Tetragonal ZrTi3Au4 from first principles

The starting structure is a calculated one from the Open Quantum Materials Database.

The geometry is from r2SCAN (our DFT code, 500 eV cutoff) under symmetry constraints. Values from PBEsol (our DFT code) follow a separate relaxation.

Computing times, on virtual CPUs of a shared AMD EPYC server
Method | k-points | One run
r2SCAN (our DFT code) | 8×8×6 | 88 s on 1 CPU
PBEsol (our DFT code) | 8×8×6 | 61 s on 1 CPU
r2SCAN+rVV10 (VASP) | 8×8×6 | not given
TM (VASP) | 8×8×6 | not given
HSE06 (our DFT code) | 7×7×5 | 1.9 min on 6 CPUs
HISS (our DFT code) | 7×7×5 | 2.1 min on 6 CPUs
One run is the wall time to compute the 8-atom cell from scratch, at fixed geometry with those k-points, plus any analysis of its bands, orbitals and charges, which differs between methods.

The resistivity is only the part that phonons cause in a perfect, ordered crystal, by the Boltzmann equation with harmonic phonons and no thermal expansion. In tests, half of 74 compounds measured 1.1 to 2 times r2SCAN's value, or 1.2 to 2.1 times PBEsol's, in part from their defects. A quarter measured more, carbides often several times as much, and a few about a third less than was computed. Spin-orbit coupling is left out, and can matter with Au: in tests with Ta, W, Re, Ir and Pt, leaving it out put the resistivity 4 to 36% low. The mean over directions is the inverse of the mean conductivity, and is near a polycrystal's value.

The crystal is tetragonal, P4mm (No. 99), with a = 4.790 Å, c = 6.152 Å. Its sites are Ti 1b (1/2, 1/2, 0.004), 2c (0, 1/2, 0.280); Zr 1a (0, 0, 0.996); Au 1a (0, 0, 0.495), 1b (1/2, 1/2, 0.497), 2c (0, 1/2, 0.766).

Property | Method and value
Formation energy (eV/atom) | r2SCAN gives −0.489, PBEsol gives −0.481
Volume per atom (Å³) | r2SCAN gives 17.64, PBEsol gives 17.19
Resistivity from phonons at 300 K (mean over directions), in μΩ cm | r2SCAN gives 20.7, PBEsol gives 20.5
Bulk modulus (GPa) | PBEsol gives 156

It has no band gap in r2SCAN. It has none in HSE06 or HISS either. The force field EAM has no result, as it relaxes the crystal to another structure.

At 0 K, r2SCAN finds no imaginary vibration in a supercell of 144 atoms.